Computed properties of ScRhPd2 (P4/mmm)

This crystal was modelled from ScRhPt2 (P4/mmm) by replacing Pt by Pd.

Our DFT code relaxed the cell in r2SCAN, with our DFT code's soft PAW datasets, plane waves to 500 eV, Gaussian smearing of 0.1 eV. A copy was also relaxed with the hybrid HSE06 (our DFT code), PBEsol (our DFT code) and the machine-learned potential SevenNet-0.

Computing times, on virtual CPUs of a shared AMD EPYC server
Method | k-points | One run
r2SCAN (our DFT code) | 10×10×10 | 34 s on 1 CPU
PBEsol (our DFT code) | 10×10×10 | 24 s on 1 CPU
r2SCAN+rVV10 (our DFT code) | 10×10×10 | 27 s on 1 CPU
MS-B86bl (VASP) | 10×10×10 | not given
HSE06 (our DFT code) | 8×8×8 | 30 s on 4 CPUs
SevenNet-0 | n/a | under 1 s on 1 CPU
PBEsol+DMFT (w2dynamics) | 14×14×14 | not given
One run is the wall time to compute the 4-atom cell from scratch, at fixed geometry with those k-points, plus any analysis of its bands, orbitals and charges, which differs between methods. DMFT's k-points and times are for primitive cells, which can have fewer atoms, and one run covers its bands and all the iterations of its loop.

The Fermi velocity is from interpolated bands, which at times puts it 10 to 20% too low. HSE06 tends to make a metal's bands too wide and its moments too large, so a GGA is often nearer to measurement. The density of states is a broadened average over interpolated bands, and can be 20% or more from the value at the Fermi level itself.

The crystal is tetragonal (P4/mmm). Its primitive cell in fractional coordinates:
a, b, c = 3.932, 3.932, 3.978 Å; α, β, γ = 90°, 90°, 90°
Sc 0 0 0
Rh 0.5 0.5 0
Pd 0 0.5 0.5
Pd 0.5 0 0.5

At 0 K, r2SCAN finds no imaginary vibration at the zone centre.

Formation energy (eV/atom): r2SCAN gives −0.742, HSE06 gives −0.859, PBEsol gives −0.714, SevenNet-0 gives −0.767
Volume per atom (Å³): r2SCAN gives 15.37, HSE06 gives 15.37, PBEsol gives 15.03, SevenNet-0 gives 15.92
Bulk modulus (GPa): HSE06 gives 169, PBEsol gives 182, SevenNet-0 gives 154
Density of states at E_F (states/eV per atom): r2SCAN gives 0.98, HSE06 gives 0.74, PBEsol gives 1.02
Shear modulus (GPa): HSE06 gives 69, PBEsol gives 77, SevenNet-0 gives 39
Debye temperature from elasticity (K): HSE06 gives 358, PBEsol gives 376, SevenNet-0 gives 273
Highest phonon at Γ (cm⁻¹): r2SCAN gives 225, HSE06 gives 223, PBEsol gives 233, SevenNet-0 gives 172
Mean Fermi velocity (10⁵ m/s): r2SCAN gives 3.5, HSE06 gives 4.3, PBEsol gives 3.3

It has no band gap in r2SCAN, and the states at the Fermi level are mainly Pd d and Rh d. It has none in HSE06 either. Dynamical mean-field theory (PBEsol+DMFT in w2dynamics; U = 4.5 eV and J = 0.67 eV on Rh d) describes the paramagnet at 600 K. Such results depend on U and J. The paramagnet is a Fermi liquid. It has a mass enhancement of 1.1 and no large unscreened d moment.